Relaxed structures: Al2PSb

Hydrostatic pressure was applied to Al2PSb. The atoms and the lattice relaxed at each pressure.

Al2PSb (R3m), at 1 GPa, relaxed in LDA (GPAW):
{"group": "R3m", "cell": {"a": 4.051, "c": 19.97}, "sites": [["Al", "3a", 0, 0, 0.0075], ["Al", "3a", 0, 0, 0.4918], ["P", "3a", 0, 0, 0.3742], ["Sb", "3a", 0, 0, 0.8765]]}

Al2PSb (R3m), at 2 GPa, relaxed in LDA (GPAW):
{"group": "R3m", "cell": {"a": 4.033, "c": 19.886}, "sites": [["Al", "3a", 0, 0, 0.5083], ["Al", "3a", 0, 0, 0.9924], ["P", "3a", 0, 0, 0.6259], ["Sb", "3a", 0, 0, 0.1233]]}

Al2PSb (R3m), at 4 GPa, relaxed in LDA (GPAW):
{"group": "R3m", "cell": {"a": 3.999, "c": 19.734}, "sites": [["Al", "3a", 0, 0, 0.0077], ["Al", "3a", 0, 0, 0.4915], ["P", "3a", 0, 0, 0.3738], ["Sb", "3a", 0, 0, 0.8769]]}
